Relaxed structures: Sc4FeRh3

One point defect at a time was put into Sc4FeRh3: Sc vacancy; Fe vacancy. The perfect cell has 32 atoms. Its lattice was held, and the atoms relaxed.

Sc4FeRh3 (I4/mmm), relaxed in r2SCAN+rVV10:
{"group": "I4/mmm", "cell": {"a": 4.489, "c": 12.672}, "sites": [["Fe", "2a", 0, 0, 0], ["Rh", "2b", 0, 0, 0.5], ["Rh", "4e", 0, 0, 0.2489], ["Sc", "8g", 0, 0.5, 0.1219]]}

A neutral Sc vacancy in Sc4FeRh3 (I4/mmm), 32-atom cell, spin-polarized, relaxed in r2SCAN:
31
Lattice="-4.5036 4.5036 0 4.5036 4.5036 0 0 4.5036 -12.7157" pbc="T T T"
Rh -2.235 6.755 -12.714
Rh 2.235 6.755 -12.714
Fe 0 9.112 -12.612
Fe 0 13.406 -12.612
Sc 0 6.755 -11.156
Sc -2.252 9.007 -11.118
Sc 2.252 9.007 -11.118
Rh 0 4.527 -9.584
Rh -2.249 6.755 -9.55
Rh 2.249 6.755 -9.55
Rh 0 8.984 -9.584
Sc 0 11.259 -8.157
Sc 0 6.755 -7.97
Sc -2.252 9.007 -7.964
Sc 2.252 9.007 -7.964
Rh 0 4.489 -6.371
Fe -2.272 6.755 -6.379
Fe 2.272 6.755 -6.379
Rh 0 9.022 -6.371
Sc 0 2.252 -4.814
Sc -2.252 4.504 -4.768
Sc 2.252 4.504 -4.768
Sc 0 6.755 -4.742
Rh -2.248 6.755 -3.183
Rh 2.248 6.755 -3.183
Rh 0 4.508 -3.14
Rh 0 9.003 -3.14
Sc 0 2.252 -1.553
Sc -2.252 4.504 -1.54
Sc 2.252 4.504 -1.54
Sc 0 6.755 -1.48

A neutral Sc vacancy in Sc4FeRh3 (I4/mmm), 32-atom cell, spin-polarized, relaxed in PBEsol:
31
Lattice="-4.4646 4.4646 0 4.4646 4.4646 0 0 4.4646 -12.6145" pbc="T T T"
Rh -2.23 6.697 -12.601
Rh 2.23 6.697 -12.601
Fe 0 9.023 -12.522
Fe 0 13.3 -12.522
Sc 0 6.697 -11.055
Sc -2.232 8.929 -11.03
Sc 2.232 8.929 -11.03
Rh 0 4.465 -9.509
Rh -2.249 6.697 -9.481
Rh 2.249 6.697 -9.481
Rh 0 8.929 -9.509
Sc 0 11.162 -7.971
Sc 0 6.697 -7.898
Sc -2.232 8.929 -7.866
Sc 2.232 8.929 -7.866
Rh 0 4.457 -6.325
Fe -2.24 6.697 -6.32
Fe 2.24 6.697 -6.32
Rh 0 8.936 -6.325
Sc 0 2.232 -4.808
Sc -2.232 4.465 -4.775
Sc 2.232 4.465 -4.775
Sc 0 6.697 -4.776
Rh -2.227 6.697 -3.155
Rh 2.227 6.697 -3.155
Rh 0 4.468 -3.121
Rh 0 8.926 -3.121
Sc 0 2.232 -1.545
Sc -2.232 4.465 -1.528
Sc 2.232 4.465 -1.528
Sc 0 6.697 -1.466

A neutral Sc vacancy in Sc4FeRh3 (I4/mmm), 32-atom cell, spin-polarized, relaxed in r2SCAN+rVV10:
31
Lattice="-4.4886 4.4886 0 4.4886 4.4886 0 0 4.4886 -12.6725" pbc="T T T"
Rh -2.233 6.733 -12.666
Rh 2.233 6.733 -12.666
Fe 0 9.086 -12.566
Fe 0 13.357 -12.566
Sc 0 6.733 -11.118
Sc -2.244 8.977 -11.082
Sc 2.244 8.977 -11.082
Rh 0 4.507 -9.555
Rh 0 8.959 -9.555
Rh -2.246 6.733 -9.523
Rh 2.246 6.733 -9.523
Sc 0 11.222 -8.125
Sc 0 6.733 -7.944
Sc -2.244 8.977 -7.938
Sc 2.244 8.977 -7.938
Rh 0 4.474 -6.351
Fe -2.265 6.733 -6.358
Fe 2.265 6.733 -6.358
Rh 0 8.992 -6.351
Sc 0 2.244 -4.795
Sc -2.244 4.489 -4.752
Sc 2.244 4.489 -4.752
Sc 0 6.733 -4.729
Rh -2.241 6.733 -3.17
Rh 2.241 6.733 -3.17
Rh 0 4.493 -3.128
Rh 0 8.973 -3.128
Sc 0 2.244 -1.545
Sc -2.244 4.489 -1.534
Sc 2.244 4.489 -1.534
Sc 0 6.733 -1.475

A neutral Fe vacancy in Sc4FeRh3 (I4/mmm), 32-atom cell, relaxed in r2SCAN:
{"group": "I4/mmm", "cell": {"a": 6.369, "c": 25.431}, "sites": [["Fe", "2b", 0, 0, 0.5], ["Fe", "4d", 0, 0.5, 0.25], ["Rh", "4c", 0, 0.5, 0], ["Rh", "4e", 0, 0, 0.125], ["Rh", "4e", 0, 0, 0.2506], ["Rh", "4e", 0, 0, 0.3766], ["Rh", "8g", 0, 0.5, 0.1248], ["Sc", "16m", 0.2477, 0.2477, 0.4378], ["Sc", "16m", 0.2497, 0.2497, 0.1892]]}

A neutral Fe vacancy in Sc4FeRh3 (I4/mmm), 32-atom cell, relaxed in PBEsol:
{"group": "I4/mmm", "cell": {"a": 6.314, "c": 25.229}, "sites": [["Fe", "2b", 0, 0, 0.5], ["Fe", "4d", 0, 0.5, 0.25], ["Rh", "4c", 0, 0.5, 0], ["Rh", "4e", 0, 0, 0.1254], ["Rh", "4e", 0, 0, 0.2506], ["Rh", "4e", 0, 0, 0.3765], ["Rh", "8g", 0, 0.5, 0.1246], ["Sc", "16m", 0.2481, 0.2481, 0.438], ["Sc", "16m", 0.2498, 0.2498, 0.1892]]}

A neutral Fe vacancy in Sc4FeRh3 (I4/mmm), 32-atom cell, relaxed in r2SCAN+rVV10:
{"group": "I4/mmm", "cell": {"a": 6.348, "c": 25.345}, "sites": [["Fe", "2b", 0, 0, 0.5], ["Fe", "4d", 0, 0.5, 0.25], ["Rh", "4c", 0, 0.5, 0], ["Rh", "4e", 0, 0, 0.1251], ["Rh", "4e", 0, 0, 0.2506], ["Rh", "4e", 0, 0, 0.3766], ["Rh", "8g", 0, 0.5, 0.1248], ["Sc", "16m", 0.248, 0.248, 0.4379], ["Sc", "16m", 0.2497, 0.2497, 0.1892]]}
